Orthorhombic Rh5CoAl6 from first principles

Rh5CoAl6 was modelled from Ir5CoAl6 (Cmmm; itself made from IrAl by substitution) by replacing Ir by Rh.

Structure relaxed by PBE in a DFT program. Relaxed separately: the machine-learned potential PET-OMat-S and r2SCAN.

Computing times, on virtual CPUs of a shared Intel Xeon (Granite Rapids) server
Method | k-points | One run
PBE | 9×9×6 | 85 s on 2 CPUs
r2SCAN | 9×9×6 | 2.5 min on 2 CPUs
PET-OMat-S | n/a | under 1 s on 1 CPU
One run is the wall time to compute the 12-atom cell from scratch, at fixed geometry with those k-points, plus any analysis of its bands, orbitals and charges, which differs between methods.

The density of states is a broadened average over interpolated bands, and can be 20% or more from the value at the Fermi level itself. The orbitals' densities at the program's own Fermi level add up to more than the PBE density of states. Two such values in three are over 10% too low, and some by half. The properties listed below are for a state with no moment on Co.

The crystal is orthorhombic (Cmmm). Its primitive cell in POSCAR format:
Rh5CoAl6
1.0
2.1069 -6.3251 0
2.1069 6.3251 0
0 0 5.9583
Al Co Rh
6 1 5
Direct
0.1638 0.8362 0.753
0.1638 0.8362 0.247
0.8362 0.1638 0.753
0.8362 0.1638 0.247
0.5 0.5 0.7563
0.5 0.5 0.2437
0 0 0
0.6662 0.3338 0
0.6669 0.3331 0.5
0.3338 0.6662 0
0.3331 0.6669 0.5
0 0 0.5

Property | Method and value
Formation energy (eV/atom) | PBE gives −0.988, PET-OMat-S gives −0.995
Volume per atom (Å³) | PBE gives 13.23, PET-OMat-S gives 13.22, r2SCAN gives 12.92
Bulk modulus (GPa) | PET-OMat-S gives 186
Density of states within 0.4 eV of E_F (states/eV per atom) | PBE gives 0.33, r2SCAN gives 0.29

It has no band gap in PBE, and the states at the Fermi level are mainly Rh d and Co d.

At 0 K, PET-OMat-S finds no imaginary vibration at the zone centre.